Relaxed structures: FeAs

Biaxial strain was applied to FeAs in the (100) plane. Positive strain is tensile. The atoms and the rest of the lattice relaxed, so that the only stress is the imposed one.

FeAs (Pnma), -1.5% biaxial strain in the (100) plane, spin-polarized, relaxed in PBEsol (VASP):
{"group": "Pnma", "cell": {"a": 5.45, "b": 3.171, "c": 5.871}, "sites": [["As", "4c", 0.1985, 0.25, 0.4281], ["Fe", "4c", 0.0028, 0.25, 0.8006]]}

FeAs (Pnma), -0.75% biaxial strain in the (100) plane, spin-polarized, relaxed in PBEsol (VASP):
{"group": "Pnma", "cell": {"a": 5.416, "b": 3.195, "c": 5.916}, "sites": [["As", "4c", 0.1989, 0.25, 0.9277], ["Fe", "4c", 0.0023, 0.25, 0.2998]]}

FeAs (Pnma), +0.75% biaxial strain in the (100) plane, spin-polarized, relaxed in PBEsol (VASP):
{"group": "Pnma", "cell": {"a": 5.351, "b": 3.243, "c": 6.005}, "sites": [["As", "4c", 0.1999, 0.25, 0.927], ["Fe", "4c", 0.0012, 0.25, 0.2984]]}

FeAs (Pnma), +1.5% biaxial strain in the (100) plane, spin-polarized, relaxed in PBEsol (VASP):
{"group": "Pnma", "cell": {"a": 5.32, "b": 3.268, "c": 6.05}, "sites": [["As", "4c", 0.2005, 0.25, 0.4267], ["Fe", "4c", 0.0006, 0.25, 0.7975]]}

FeAs (Pnma), +1.5% biaxial strain in the (100) plane, other dimensions held, spin-polarized, relaxed in PBEsol (VASP):
{"group": "Pnma", "cell": {"a": 5.383, "b": 3.268, "c": 6.05}, "sites": [["As", "4c", 0.2009, 0.25, 0.4268], ["Fe", "4c", 0.0006, 0.25, 0.7978]]}
